Relaxed structures: PbZnSeTe

A second layer was laid on a sheet of PbZnSeTe, in different stackings. The atoms and the in-plane lattice relaxed, and the threefold axis kept the layers from sliding.

A sheet of PbZnSeTe, relaxed in HSE06+D3 (VASP):
4
Lattice="4.2639 0 0 -2.1319 3.6926 0 0 0 18.1545" pbc="T T F"
Se 2.132 1.231 6.583
Pb 0 2.462 7.96
Zn 0 2.462 10.923
Te 2.132 1.231 11.575

A sheet of PbZnSeTe, relaxed in rVV10 (our DFT code):
4
Lattice="4.3127 0 0 -2.1564 3.7349 0 0 0 18.1545" pbc="T T F"
Se 2.156 1.245 6.526
Pb 0 2.49 7.959
Zn 0 2.49 10.923
Te 2.156 1.245 11.632

A sheet of PbZnSeTe, relaxed in r2SCAN+D3(BJ) (our DFT code):
4
Lattice="4.2447 0 0 -2.1223 3.676 0 0 0 18.1545" pbc="T T F"
Se 2.122 1.225 6.588
Pb 0 2.451 7.992
Zn 0 2.451 10.896
Te 2.122 1.225 11.564

A sheet of PbZnSeTe, relaxed in LDA (CP2K):
4
Lattice="4.1742 0 0 -2.0871 3.6149 0 0 0 18.1545" pbc="T T F"
Se 2.087 1.205 6.653
Pb 0 2.41 8.039
Zn 0 2.41 10.806
Te 2.087 1.205 11.542

A sheet of PbZnSeTe, two layers, parallel, Se over Zn, relaxed in HSE06+D3 (VASP):
8
Lattice="4.2676 0 0 -2.1338 3.6958 0 0 0 25.8869" pbc="T T F"
Se 0 2.464 6.289
Pb 0 0 7.661
Zn 0 0 10.62
Te 0 2.464 11.26
Se 0 0 14.616
Pb 2.134 1.232 15.987
Zn 2.134 1.232 18.951
Te 0 0 19.597

A sheet of PbZnSeTe, two layers, parallel, Se over Zn, relaxed in rVV10 (our DFT code):
8
Lattice="4.3224 0 0 -2.1612 3.7433 0 0 0 25.8869" pbc="T T F"
Se 0 2.496 6.317
Pb 0 0 7.741
Zn 0 0 10.693
Te 0 2.496 11.401
Se 0 0 14.478
Pb 2.161 1.248 15.91
Zn 2.161 1.248 18.87
Te 0 0 19.571

A sheet of PbZnSeTe, two layers, parallel, Se over Zn, relaxed in r2SCAN+D3(BJ) (our DFT code):
8
Lattice="4.2499 0 0 -2.1249 3.6805 0 0 0 25.8869" pbc="T T F"
Se 0 2.454 6.374
Pb 0 0 7.772
Zn 0 0 10.668
Te 0 2.454 11.325
Se 0 0 14.546
Pb 2.125 1.227 15.944
Zn 2.125 1.227 18.843
Te 0 0 19.507

A sheet of PbZnSeTe, two layers, parallel, Se over Zn, relaxed in LDA (CP2K):
8
Lattice="4.1834 0 0 -2.0917 3.6229 0 0 0 25.8869" pbc="T T F"
Se 0 2.415 6.596
Pb 0 0 7.973
Zn 0 0 10.733
Te 0 2.415 11.475
Se 0 0 14.443
Pb 2.092 1.208 15.831
Zn 2.092 1.208 18.601
Te 0 0 19.328

A sheet of PbZnSeTe, two layers, turned 180°, Se over Te, relaxed in HSE06+D3 (VASP):
8
Lattice="4.261 0 0 -2.1305 3.6901 0 0 0 26.5869" pbc="T T F"
Se 0 2.46 6.319
Pb 0 0 7.695
Zn 0 0 10.649
Te 0 2.46 11.303
Se 0 2.46 15.275
Pb 2.13 1.23 16.654
Zn 2.13 1.23 19.616
Te 0 2.46 20.269

A sheet of PbZnSeTe, two layers, turned 180°, Se over Te, relaxed in rVV10 (our DFT code):
8
Lattice="4.3112 0 0 -2.1556 3.7336 0 0 0 26.5869" pbc="T T F"
Se 0 2.489 6.319
Pb 0 0 7.747
Zn 0 0 10.696
Te 0 2.489 11.421
Se 0 2.489 15.159
Pb 2.156 1.245 16.601
Zn 2.156 1.245 19.564
Te 0 2.489 20.273

A sheet of PbZnSeTe, two layers, turned 180°, Se over Te, relaxed in r2SCAN+D3(BJ) (our DFT code):
8
Lattice="4.2418 0 0 -2.1209 3.6735 0 0 0 26.5869" pbc="T T F"
Se 0 2.449 6.339
Pb 0 0 7.742
Zn 0 0 10.639
Te 0 2.449 11.31
Se 0 2.449 15.264
Pb 2.121 1.224 16.671
Zn 2.121 1.224 19.572
Te 0 2.449 20.243

A sheet of PbZnSeTe, two layers, turned 180°, Se over Te, relaxed in LDA (CP2K):
8
Lattice="4.1742 0 0 -2.0871 3.615 0 0 0 26.5869" pbc="T T F"
Se 0 2.41 6.56
Pb 0 0 7.941
Zn 0 0 10.7
Te 0 2.41 11.452
Se 0 2.41 15.167
Pb 2.087 1.205 16.562
Zn 2.087 1.205 19.331
Te 0 2.41 20.066

A sheet of PbZnSeTe, two layers, turned 180°, Se over Zn, relaxed in HSE06+D3 (VASP):
8
Lattice="4.2674 0 0 -2.1337 3.6957 0 0 0 25.8869" pbc="T T F"
Se 0 2.464 6.267
Pb 0 0 7.64
Zn 0 0 10.602
Te 0 2.464 11.24
Se 0 0 14.638
Pb 0 2.464 16.007
Zn 0 2.464 18.969
Te 0 0 19.617

A sheet of PbZnSeTe, two layers, turned 180°, Se over Zn, relaxed in rVV10 (our DFT code):
8
Lattice="4.3186 0 0 -2.1593 3.7401 0 0 0 25.8869" pbc="T T F"
Se 0 2.493 6.258
Pb 0 0 7.685
Zn 0 0 10.643
Te 0 2.493 11.354
Se 0 0 14.527
Pb 0 2.493 15.959
Zn 0 2.493 18.925
Te 0 0 19.629

A sheet of PbZnSeTe, two layers, turned 180°, Se over Zn, relaxed in r2SCAN+D3(BJ) (our DFT code):
8
Lattice="4.2483 0 0 -2.1241 3.6791 0 0 0 25.8869" pbc="T T F"
Se 0 2.453 6.336
Pb 0 0 7.735
Zn 0 0 10.635
Te 0 2.453 11.294
Se 0 0 14.579
Pb 0 2.453 15.977
Zn 0 2.453 18.879
Te 0 0 19.544

A sheet of PbZnSeTe, two layers, turned 180°, Se over Zn, relaxed in LDA (CP2K):
8
Lattice="4.1798 0 0 -2.0899 3.6198 0 0 0 25.8869" pbc="T T F"
Se 0 2.413 6.52
Pb 0 0 7.9
Zn 0 0 10.665
Te 0 2.413 11.408
Se 0 0 14.512
Pb 0 2.413 15.9
Zn 0 2.413 18.672
Te 0 0 19.403

A sheet of PbZnSeTe, two layers, turned 180°, Se over a hollow, relaxed in HSE06+D3 (VASP):
8
Lattice="4.268 0 0 -2.134 3.6962 0 0 0 25.8869" pbc="T T F"
Se 0 2.464 6.376
Pb 0 0 7.747
Zn 0 0 10.704
Te 0 2.464 11.344
Se 2.134 1.232 14.533
Pb 0 0 15.904
Zn 0 0 18.862
Te 2.134 1.232 19.51

A sheet of PbZnSeTe, two layers, turned 180°, Se over a hollow, relaxed in rVV10 (our DFT code):
8
Lattice="4.3229 0 0 -2.1615 3.7438 0 0 0 25.8869" pbc="T T F"
Se 0 2.496 6.379
Pb 0 0 7.802
Zn 0 0 10.75
Te 0 2.496 11.465
Se 2.161 1.248 14.415
Pb 0 0 15.848
Zn 0 0 18.81
Te 2.161 1.248 19.511

A sheet of PbZnSeTe, two layers, turned 180°, Se over a hollow, relaxed in r2SCAN+D3(BJ) (our DFT code):
8
Lattice="4.2493 0 0 -2.1246 3.68 0 0 0 25.8869" pbc="T T F"
Se 0 2.453 6.422
Pb 0 0 7.819
Zn 0 0 10.711
Te 0 2.453 11.374
Se 2.125 1.227 14.498
Pb 0 0 15.898
Zn 0 0 18.797
Te 2.125 1.227 19.461

A sheet of PbZnSeTe, two layers, turned 180°, Se over a hollow, relaxed in LDA (CP2K):
8
Lattice="4.1847 0 0 -2.0923 3.624 0 0 0 25.8869" pbc="T T F"
Se 0 2.416 6.669
Pb 0 0 8.044
Zn 0 0 10.8
Te 0 2.416 11.548
Se 2.092 1.208 14.371
Pb 0 0 15.76
Zn 0 0 18.531
Te 2.092 1.208 19.257
